Relaxed structures: CsReO4

Hydrostatic pressure was applied to CsReO4. The atoms and the lattice relaxed at each pressure.

CsReO4 (I41/amd), at 2 GPa, relaxed in PBEsol (GPAW) (doubtful):
{"group": "I4_1/amd", "origin": 2, "cell": {"a": 5.68, "c": 14.398}, "sites": [["Cs", "4a", 0, 0.25, 0.875], ["O", "16h", 0, 0.0009, 0.3065], ["Re", "4b", 0, 0.25, 0.375]]}

CsReO4 (I41/amd), at 4 GPa, relaxed in PBEsol (GPAW) (doubtful):
{"group": "I4_1/amd", "origin": 2, "cell": {"a": 5.556, "c": 14.228}, "sites": [["Cs", "4a", 0, 0.25, 0.875], ["O", "16h", 0, 0.0042, 0.6942], ["Re", "4b", 0, 0.25, 0.375]]}

CsReO4 (I41/amd), at 6 GPa, relaxed in PBEsol (GPAW) (doubtful):
{"group": "I4_1/amd", "origin": 2, "cell": {"a": 5.467, "c": 14.092}, "sites": [["Cs", "4a", 0, 0.25, 0.875], ["O", "16h", 0, 0.0078, 0.6949], ["Re", "4b", 0, 0.25, 0.375]]}

CsReO4 (I41/amd), at 8 GPa, relaxed in PBEsol (GPAW) (doubtful):
{"group": "I4_1/amd", "origin": 2, "cell": {"a": 5.397, "c": 13.977}, "sites": [["Cs", "4b", 0, 0.25, 0.375], ["O", "16h", 0, 0.0106, 0.1955], ["Re", "4a", 0, 0.25, 0.875]]}
